Y3O4Cl (P4/mmm)

The starting structure is that of GdBi2O4I (P4/mmm), with Gd replaced by Y and Bi replaced by Y and I replaced by Cl.

How was it computed?
We optimised the atoms and lattice with plane-wave PBEsol in VASP, keeping the symmetry. We then ran the hybrid HSE06@PBE (GPAW) and SCAN (VASP) on the result. For comparison we relaxed it with the machine-learned potential MACE-MPA-0.

Computing times, on virtual CPUs of a shared server
Method | k-points | One run
PBEsol (VASP) | 10×10×5 | not given
SCAN (VASP) | 10×10×5 | not given
HSE06@PBE (GPAW) | 6×6×3 | 7.1 min on 6 CPUs
MACE-MPA-0 | n/a | under 1 s on 1 CPU
One run is the wall time to compute the 8-atom cell from scratch, at fixed geometry with those k-points, plus any analysis of its bands, orbitals and charges, which differs between methods.

A machine-learned potential finds that this structure, once disturbed, distorts and gains at least 56 meV per atom.

Where are the atoms?
The crystal is tetragonal (P4/mmm). Its primitive cell in extended XYZ format, in Å:
8
Lattice="3.8571 0 0 0 3.8571 0 0 0 8.7851" pbc="T T T"
O 1.929 0 1.368
O 0 1.929 1.368
O 0 1.929 7.417
O 1.929 0 7.417
Cl 0 0 4.393
Y 0 0 0
Y 1.929 1.929 6.497
Y 1.929 1.929 2.288

What does the calculation predict?
Property | Method and value
Band gap (eV) | PBEsol gives 1.44, HSE06@PBE gives 3.12, SCAN gives 1.94
Formation energy (eV/atom) | PBEsol gives −3.348, MACE-MPA-0 gives −3.356
Volume per atom (Å³) | PBEsol gives 16.34, MACE-MPA-0 gives 17.59
Harmonic-mean electron mass (m_e) | PBEsol gives 0.500

In PBEsol the gap is indirect; the valence edge is mainly O p; the conduction edge is mainly Y d, Y s and Y p.

What is known of its stability?
At 0 K, MACE-MPA-0 finds it unstable against strain.